Relaxed structures: Y2Rh3Cu

In Y2Rh3Cu, one Cu atom in 4 was replaced by Ni, Ag or Au. All runs used one cell of 24 atoms, in which the atoms and the lattice relaxed.

Y2Rh3Cu (R-3m), relaxed in r2SCAN:
{"group": "R-3m", "cell": {"a": 5.404, "c": 12.243}, "sites": [["Cu", "3a", 0, 0, 0], ["Rh", "9d", 0, 0.5, 0.5], ["Y", "6c", 0, 0, 0.3721]]}

Y2Rh3Cu (R-3m), relaxed in HSE06:
{"group": "R-3m", "cell": {"a": 5.412, "c": 12.188}, "sites": [["Cu", "3a", 0, 0, 0], ["Rh", "9d", 0, 0.5, 0.5], ["Y", "6c", 0, 0, 0.3712]]}

Y2Rh3Cu (R-3m), relaxed in HISS:
{"group": "R-3m", "cell": {"a": 5.418, "c": 12.117}, "sites": [["Cu", "3a", 0, 0, 0], ["Rh", "9d", 0, 0.5, 0.5], ["Y", "6c", 0, 0, 0.3703]]}

Ni substituting for Cu in Y2Rh3Cu (R-3m), 1 in 4, relaxed in r2SCAN:
{"group": "R-3m", "cell": {"a": 10.786, "c": 12.244}, "sites": [["Cu", "9e", 0, 0.5, 0], ["Ni", "3a", 0, 0, 0], ["Rh", "18g", 0, 0.25, 0.5], ["Rh", "18h", 0.083, 0.166, 0.1651], ["Y", "6c", 0, 0, 0.3719], ["Y", "18h", 0.0011, 0.5005, 0.6277]]}

Ni substituting for Cu in Y2Rh3Cu (R-3m), 1 in 4, relaxed in PBEsol:
{"group": "R-3m", "cell": {"a": 10.682, "c": 12.205}, "sites": [["Cu", "9e", 0, 0.5, 0], ["Ni", "3a", 0, 0, 0], ["Rh", "18g", 0, 0.2501, 0.5], ["Rh", "18h", 0.083, 0.1661, 0.1652], ["Y", "6c", 0, 0, 0.3726], ["Y", "18h", 0.0011, 0.5006, 0.627]]}

Ni substituting for Cu in Y2Rh3Cu (R-3m), 1 in 4, relaxed in HSE06:
{"group": "R-3m", "cell": {"a": 10.793, "c": 12.183}, "sites": [["Cu", "9e", 0, 0.5, 0], ["Ni", "3a", 0, 0, 0], ["Rh", "18g", 0, 0.2497, 0.5], ["Rh", "18h", 0.0828, 0.1657, 0.1648], ["Y", "6c", 0, 0, 0.3712], ["Y", "18h", 0.0015, 0.5008, 0.6285]]}

Ni substituting for Cu in Y2Rh3Cu (R-3m), 1 in 4, relaxed in HISS:
{"group": "R-3m", "cell": {"a": 10.806, "c": 12.102}, "sites": [["Cu", "9e", 0, 0.5, 0], ["Ni", "3a", 0, 0, 0], ["Rh", "18g", 0, 0.2495, 0.5], ["Rh", "18h", 0.0827, 0.1655, 0.1648], ["Y", "6c", 0, 0, 0.3703], ["Y", "18h", 0.0015, 0.5008, 0.6294]]}

Ag substituting for Cu in Y2Rh3Cu (R-3m), 1 in 4, relaxed in r2SCAN:
{"group": "R-3m", "cell": {"a": 10.821, "c": 12.41}, "sites": [["Ag", "3a", 0, 0, 0], ["Cu", "9e", 0, 0.5, 0], ["Rh", "18g", 0, 0.2508, 0.5], ["Rh", "18h", 0.084, 0.168, 0.1733], ["Y", "6c", 0, 0, 0.3747], ["Y", "18h", 0.0028, 0.5014, 0.3722]]}

Ag substituting for Cu in Y2Rh3Cu (R-3m), 1 in 4, relaxed in PBEsol:
{"group": "R-3m", "cell": {"a": 10.715, "c": 12.367}, "sites": [["Ag", "3a", 0, 0, 0], ["Cu", "9e", 0, 0.5, 0], ["Rh", "18g", 0, 0.2506, 0.5], ["Rh", "18h", 0.0839, 0.1679, 0.173], ["Y", "6c", 0, 0, 0.3752], ["Y", "18h", 0.0025, 0.5013, 0.3728]]}

Ag substituting for Cu in Y2Rh3Cu (R-3m), 1 in 4, relaxed in HSE06:
{"group": "R-3m", "cell": {"a": 10.834, "c": 12.354}, "sites": [["Ag", "3a", 0, 0, 0], ["Cu", "9e", 0, 0.5, 0], ["Rh", "18g", 0, 0.2512, 0.5], ["Rh", "18h", 0.084, 0.168, 0.1733], ["Y", "6c", 0, 0, 0.3736], ["Y", "18h", 0.0031, 0.5015, 0.3714]]}

Ag substituting for Cu in Y2Rh3Cu (R-3m), 1 in 4, relaxed in HISS:
{"group": "R-3m", "cell": {"a": 10.847, "c": 12.285}, "sites": [["Ag", "3a", 0, 0, 0], ["Cu", "9e", 0, 0.5, 0], ["Rh", "18g", 0, 0.2514, 0.5], ["Rh", "18h", 0.084, 0.1681, 0.1735], ["Y", "6c", 0, 0, 0.3728], ["Y", "18h", 0.0031, 0.5016, 0.3706]]}

Au substituting for Cu in Y2Rh3Cu (R-3m), 1 in 4, relaxed in r2SCAN:
{"group": "R-3m", "cell": {"a": 10.806, "c": 12.442}, "sites": [["Au", "3a", 0, 0, 0], ["Cu", "9e", 0, 0.5, 0], ["Rh", "18g", 0, 0.2505, 0.5], ["Rh", "18h", 0.0841, 0.1682, 0.1733], ["Y", "6c", 0, 0, 0.3746], ["Y", "18h", 0.0021, 0.501, 0.3723]]}

Au substituting for Cu in Y2Rh3Cu (R-3m), 1 in 4, relaxed in PBEsol:
{"group": "R-3m", "cell": {"a": 10.706, "c": 12.393}, "sites": [["Au", "3a", 0, 0, 0], ["Cu", "9e", 0, 0.5, 0], ["Rh", "18g", 0, 0.2504, 0.5], ["Rh", "18h", 0.0841, 0.1682, 0.1729], ["Y", "6c", 0, 0, 0.375], ["Y", "18h", 0.0019, 0.501, 0.3729]]}

Au substituting for Cu in Y2Rh3Cu (R-3m), 1 in 4, relaxed in HSE06:
{"group": "R-3m", "cell": {"a": 10.818, "c": 12.377}, "sites": [["Au", "3a", 0, 0, 0], ["Cu", "9e", 0, 0.5, 0], ["Rh", "18g", 0, 0.2507, 0.5], ["Rh", "18h", 0.084, 0.1681, 0.1731], ["Y", "6c", 0, 0, 0.3736], ["Y", "18h", 0.0023, 0.5011, 0.3715]]}

Au substituting for Cu in Y2Rh3Cu (R-3m), 1 in 4, relaxed in HISS:
{"group": "R-3m", "cell": {"a": 10.83, "c": 12.303}, "sites": [["Au", "3a", 0, 0, 0], ["Cu", "9e", 0, 0.5, 0], ["Rh", "18g", 0, 0.2508, 0.5], ["Rh", "18h", 0.084, 0.1679, 0.1733], ["Y", "6c", 0, 0, 0.3729], ["Y", "18h", 0.0024, 0.5012, 0.3706]]}
